Relaxed structures: Ba2OTe

In Ba2OTe, every Te atom was replaced by S or Se. Each began in the structure of Ba2OTe, and the atoms and the lattice relaxed within its symmetry.

Ba2OS (P3m1), relaxed in PBE (VASP):
{"group": "P3m1", "cell": {"a": 4.622, "c": 7.57}, "sites": [["Ba", "1b", "1/3", "2/3", 0.0369], ["Ba", "1c", "2/3", "1/3", 0.4711], ["O", "1b", "1/3", "2/3", 0.3759], ["S", "1c", "2/3", "1/3", 0.8712]]}

Ba2OSe (P3m1), unstable to distortion according to a learned potential, relaxed in PBE (VASP):
{"group": "P3m1", "cell": {"a": 4.655, "c": 7.894}, "sites": [["Ba", "1b", "1/3", "2/3", 0.0492], ["Ba", "1c", "2/3", "1/3", 0.4675], ["O", "1b", "1/3", "2/3", 0.3735], ["Se", "1c", "2/3", "1/3", 0.8648]]}

Ba2OSe (P3m1), held on the lattice of Ba2OTe, relaxed in PBE (VASP):
{"group": "P3m1", "cell": {"a": 4.707, "c": 8.427}, "sites": [["Ba", "1b", "1/3", "2/3", 0.0504], ["Ba", "1c", "2/3", "1/3", 0.4705], ["O", "1b", "1/3", "2/3", 0.3679], ["Se", "1c", "2/3", "1/3", 0.8662]]}
